Relaxed structures: SrPbTi2O6

A uniaxial stress strained SrPbTi2O6 along [111]. Positive strain is tensile. The atoms and the rest of the lattice relaxed, so that the only stress is the imposed one.

SrPbTi2O6 (Fm-3m), -1.5% uniaxial strain along [111], relaxed in PBE (VASP):
{"group": "R-3m", "cell": {"a": 5.615, "c": 13.497}, "sites": [["O", "9d", 0, 0.5, 0.5], ["O", "9e", 0, 0.5, 0], ["Pb", "3a", 0, 0, 0], ["Sr", "3b", 0, 0, 0.5], ["Ti", "6c", 0, 0, 0.25]]}

SrPbTi2O6 (Fm-3m), -0.75% uniaxial strain along [111], relaxed in PBE (VASP):
{"group": "R-3m", "cell": {"a": 5.604, "c": 13.599}, "sites": [["O", "9d", 0, 0.5, 0.5], ["O", "9e", 0, 0.5, 0], ["Pb", "3a", 0, 0, 0], ["Sr", "3b", 0, 0, 0.5], ["Ti", "6c", 0, 0, 0.25]]}

SrPbTi2O6 (Fm-3m), +0.75% uniaxial strain along [111], relaxed in PBE (VASP):
{"group": "R-3m", "cell": {"a": 5.584, "c": 13.805}, "sites": [["O", "9d", 0, 0.5, 0.5], ["O", "9e", 0, 0.5, 0], ["Pb", "3b", 0, 0, 0.5], ["Sr", "3a", 0, 0, 0], ["Ti", "6c", 0, 0, 0.25]]}

SrPbTi2O6 (Fm-3m), +1.5% uniaxial strain along [111], relaxed in PBE (VASP):
{"group": "R-3m", "cell": {"a": 5.573, "c": 13.908}, "sites": [["O", "9d", 0, 0.5, 0.5], ["O", "9e", 0, 0.5, 0], ["Pb", "3b", 0, 0, 0.5], ["Sr", "3a", 0, 0, 0], ["Ti", "6c", 0, 0, 0.25]]}

SrPbTi2O6 (Fm-3m), +1.5% uniaxial strain along [111], other dimensions held, relaxed in PBE (VASP):
{"group": "R-3m", "cell": {"a": 5.594, "c": 13.908}, "sites": [["O", "9d", 0, 0.5, 0.5], ["O", "9e", 0, 0.5, 0], ["Pb", "3b", 0, 0, 0.5], ["Sr", "3a", 0, 0, 0], ["Ti", "6c", 0, 0, 0.25]]}
